Relaxed structures: HfTiC

In HfTiC, every Ti atom was replaced by V, Zr or Nb. Each began in the structure of HfTiC, and the atoms and the lattice relaxed within its symmetry.

HfTiC (Pmn21), relaxed in PBEsol (our DFT code):
{"group": "Pmn2_1", "cell": {"a": 3.225, "b": 5.185, "c": 5.183}, "sites": [["C", "2a", 0, 0.726, 0.0053], ["Hf", "2a", 0, 0.0538, 0.29], ["Ti", "2a", 0, 0.4465, 0.7048]]}

HfTiC (Pmn21), relaxed in BEEF-vdW (VASP):
{"group": "Pmn2_1", "cell": {"a": 3.257, "b": 5.231, "c": 5.229}, "sites": [["C", "2a", 0, 0.7256, 0.0053], ["Hf", "2a", 0, 0.0544, 0.2888], ["Ti", "2a", 0, 0.4447, 0.7059]]}

HfTiC (Pmn21), relaxed in optB86b-vdW (VASP):
{"group": "Pmn2_1", "cell": {"a": 3.243, "b": 5.211, "c": 5.204}, "sites": [["C", "2a", 0, 0.7254, 0.0054], ["Hf", "2a", 0, 0.0545, 0.2886], ["Ti", "2a", 0, 0.445, 0.706]]}

HfTiC (Pmn21), relaxed in r2SCAN+SOC (our DFT code):
{"group": "Pmn2_1", "cell": {"a": 3.249, "b": 5.218, "c": 5.212}, "sites": [["C", "2a", 0, 0.725, 0.0049], ["Hf", "2a", 0, 0.053, 0.2902], ["Ti", "2a", 0, 0.445, 0.7049]]}

HfTiC (Pmn21), relaxed in HSE06 (our DFT code):
{"group": "Pmn2_1", "cell": {"a": 3.244, "b": 5.203, "c": 5.208}, "sites": [["C", "2a", 0, 0.7218, 0.0061], ["Hf", "2a", 0, 0.0531, 0.2893], ["Ti", "2a", 0, 0.4445, 0.7046]]}

HfTiC (Pmn21), relaxed in HSE03 (our DFT code):
{"group": "Pmn2_1", "cell": {"a": 3.245, "b": 5.207, "c": 5.211}, "sites": [["C", "2a", 0, 0.7222, 0.006], ["Hf", "2a", 0, 0.0532, 0.2895], ["Ti", "2a", 0, 0.4448, 0.7045]]}

HfVC (Pmn21), relaxed in PBEsol (our DFT code):
{"group": "Pmn2_1", "cell": {"a": 3.095, "b": 5.145, "c": 4.964}, "sites": [["C", "2a", 0, 0.7119, 0.0115], ["Hf", "2a", 0, 0.0877, 0.2532], ["V", "2a", 0, 0.4123, 0.7354]]}

HfVC (Pmn21), relaxed in BEEF-vdW (VASP):
{"group": "Pmn2_1", "cell": {"a": 3.126, "b": 5.199, "c": 5.011}, "sites": [["C", "2a", 0, 0.7115, 0.0115], ["Hf", "2a", 0, 0.0889, 0.2518], ["V", "2a", 0, 0.4097, 0.7367]]}

HfVC (Pmn21), relaxed in optB86b-vdW (VASP):
{"group": "Pmn2_1", "cell": {"a": 3.108, "b": 5.178, "c": 4.979}, "sites": [["C", "2a", 0, 0.7108, 0.0119], ["Hf", "2a", 0, 0.0904, 0.2496], ["V", "2a", 0, 0.4083, 0.7385]]}

HfVC (Pmn21), relaxed in r2SCAN+SOC (our DFT code):
{"group": "Pmn2_1", "cell": {"a": 3.114, "b": 5.188, "c": 4.987}, "sites": [["C", "2a", 0, 0.7094, 0.0113], ["Hf", "2a", 0, 0.0863, 0.2536], ["V", "2a", 0, 0.4105, 0.7351]]}

HfVC (Pmn21), relaxed in HSE06 (our DFT code):
{"group": "Pmn2_1", "cell": {"a": 3.098, "b": 5.194, "c": 4.969}, "sites": [["C", "2a", 0, 0.7074, 0.0135], ["Hf", "2a", 0, 0.0884, 0.2524], ["V", "2a", 0, 0.4103, 0.7341]]}

HfVC (Pmn21), relaxed in HSE03 (our DFT code):
{"group": "Pmn2_1", "cell": {"a": 3.099, "b": 5.196, "c": 4.972}, "sites": [["C", "2a", 0, 0.7073, 0.0135], ["Hf", "2a", 0, 0.0889, 0.2519], ["V", "2a", 0, 0.4097, 0.7347]]}

HfZrC (Pmn21), relaxed in PBEsol (our DFT code):
{"group": "Pmn2_1", "cell": {"a": 3.345, "b": 5.418, "c": 5.414}, "sites": [["C", "2a", 0, 0.7562, 0.9989], ["Hf", "2a", 0, 0.0476, 0.2981], ["Zr", "2a", 0, 0.4534, 0.703]]}

HfZrC (Pmn21), relaxed in BEEF-vdW (VASP):
{"group": "Pmn2_1", "cell": {"a": 3.38, "b": 5.464, "c": 5.462}, "sites": [["C", "2a", 0, 0.757, 0.9988], ["Hf", "2a", 0, 0.0479, 0.2982], ["Zr", "2a", 0, 0.4534, 0.7031]]}

HfZrC (Pmn21), relaxed in optB86b-vdW (VASP):
{"group": "Pmn2_1", "cell": {"a": 3.364, "b": 5.441, "c": 5.44}, "sites": [["C", "2a", 0, 0.7569, 0.9988], ["Hf", "2a", 0, 0.0477, 0.298], ["Zr", "2a", 0, 0.4536, 0.7032]]}

HfZrC (Pmn21), relaxed in r2SCAN+SOC (our DFT code):
{"group": "Pmn2_1", "cell": {"a": 3.379, "b": 5.456, "c": 5.452}, "sites": [["C", "2a", 0, 0.758, 0.9985], ["Hf", "2a", 0, 0.0485, 0.2985], ["Zr", "2a", 0, 0.4529, 0.703]]}

HfZrC (Pmn21), relaxed in HSE06 (our DFT code):
{"group": "Pmn2_1", "cell": {"a": 3.377, "b": 5.448, "c": 5.446}, "sites": [["C", "2a", 0, 0.7551, 0.999], ["Hf", "2a", 0, 0.0484, 0.2984], ["Zr", "2a", 0, 0.4525, 0.7026]]}

HfZrC (Pmn21), relaxed in HSE03 (our DFT code):
{"group": "Pmn2_1", "cell": {"a": 3.377, "b": 5.451, "c": 5.448}, "sites": [["C", "2a", 0, 0.7551, 0.999], ["Hf", "2a", 0, 0.0483, 0.2984], ["Zr", "2a", 0, 0.4526, 0.7026]]}

HfNbC (Pmn21), relaxed in PBEsol (our DFT code):
{"group": "Pmn2_1", "cell": {"a": 3.228, "b": 5.283, "c": 5.241}, "sites": [["C", "2a", 0, 0.7406, 0.0029], ["Hf", "2a", 0, 0.0543, 0.2883], ["Nb", "2a", 0, 0.4482, 0.7088]]}

HfNbC (Pmn21), relaxed in BEEF-vdW (VASP):
{"group": "Pmn2_1", "cell": {"a": 3.256, "b": 5.326, "c": 5.286}, "sites": [["C", "2a", 0, 0.7407, 0.0029], ["Hf", "2a", 0, 0.0546, 0.2878], ["Nb", "2a", 0, 0.4479, 0.7093]]}

HfNbC (Pmn21), relaxed in optB86b-vdW (VASP):
{"group": "Pmn2_1", "cell": {"a": 3.243, "b": 5.306, "c": 5.265}, "sites": [["C", "2a", 0, 0.7407, 0.0029], ["Hf", "2a", 0, 0.0545, 0.2878], ["Nb", "2a", 0, 0.4481, 0.7093]]}

HfNbC (Pmn21), relaxed in r2SCAN+SOC (our DFT code):
{"group": "Pmn2_1", "cell": {"a": 3.249, "b": 5.315, "c": 5.274}, "sites": [["C", "2a", 0, 0.7413, 0.0026], ["Hf", "2a", 0, 0.0544, 0.2884], ["Nb", "2a", 0, 0.4477, 0.709]]}

HfNbC (Pmn21), relaxed in HSE06 (our DFT code):
{"group": "Pmn2_1", "cell": {"a": 3.227, "b": 5.356, "c": 5.228}, "sites": [["C", "2a", 0, 0.7387, 0.0042], ["Hf", "2a", 0, 0.0656, 0.278], ["Nb", "2a", 0, 0.436, 0.7178]]}

HfNbC (Pmn21), relaxed in HSE03 (our DFT code):
{"group": "Pmn2_1", "cell": {"a": 3.229, "b": 5.358, "c": 5.23}, "sites": [["C", "2a", 0, 0.7386, 0.0042], ["Hf", "2a", 0, 0.0655, 0.2779], ["Nb", "2a", 0, 0.4361, 0.7179]]}

HfZrC (Pmn21), held on the lattice of HfTiC, relaxed in r2SCAN (our DFT code) (doubtful: two programs disagree under PBEsol):
{"group": "Pmn2_1", "cell": {"a": 3.251, "b": 5.224, "c": 5.21}, "sites": [["C", "2a", 0, 0.7567, 0.9986], ["Hf", "2a", 0, 0.0459, 0.2972], ["Zr", "2a", 0, 0.4548, 0.7043]]}

HfZrC (Pmn21), held on the lattice of HfTiC, relaxed in PBEsol (our DFT code) (doubtful: two programs disagree under PBEsol):
{"group": "Pmn2_1", "cell": {"a": 3.225, "b": 5.185, "c": 5.183}, "sites": [["C", "2a", 0, 0.7557, 0.999], ["Hf", "2a", 0, 0.0435, 0.2982], ["Zr", "2a", 0, 0.4573, 0.7029]]}

HfZrC (Pmn21), held on the lattice of HfTiC, relaxed in BEEF-vdW (VASP):
{"group": "Pmn2_1", "cell": {"a": 3.257, "b": 5.233, "c": 5.227}, "sites": [["C", "2a", 0, 0.7556, 0.999], ["Hf", "2a", 0, 0.0447, 0.2974], ["Zr", "2a", 0, 0.4561, 0.7036]]}

HfZrC (Pmn21), held on the lattice of HfTiC, relaxed in optB86b-vdW (VASP):
{"group": "Pmn2_1", "cell": {"a": 3.243, "b": 5.209, "c": 5.206}, "sites": [["C", "2a", 0, 0.7557, 0.9991], ["Hf", "2a", 0, 0.0436, 0.298], ["Zr", "2a", 0, 0.4574, 0.7029]]}

HfZrC (Pmn21), held on the lattice of HfTiC, relaxed in r2SCAN+SOC (our DFT code):
{"group": "Pmn2_1", "cell": {"a": 3.249, "b": 5.219, "c": 5.21}, "sites": [["C", "2a", 0, 0.7572, 0.9985], ["Hf", "2a", 0, 0.0465, 0.2964], ["Zr", "2a", 0, 0.4543, 0.705]]}

HfZrC (Pmn21), held on the lattice of HfTiC, relaxed in HSE06 (our DFT code):
{"group": "Pmn2_1", "cell": {"a": 3.244, "b": 5.203, "c": 5.207}, "sites": [["C", "2a", 0, 0.7545, 0.9992], ["Hf", "2a", 0, 0.0458, 0.2973], ["Zr", "2a", 0, 0.4549, 0.7036]]}

HfZrC (Pmn21), held on the lattice of HfTiC, relaxed in HSE03 (our DFT code):
{"group": "Pmn2_1", "cell": {"a": 3.245, "b": 5.208, "c": 5.209}, "sites": [["C", "2a", 0, 0.7545, 0.9991], ["Hf", "2a", 0, 0.0457, 0.2971], ["Zr", "2a", 0, 0.4549, 0.7038]]}
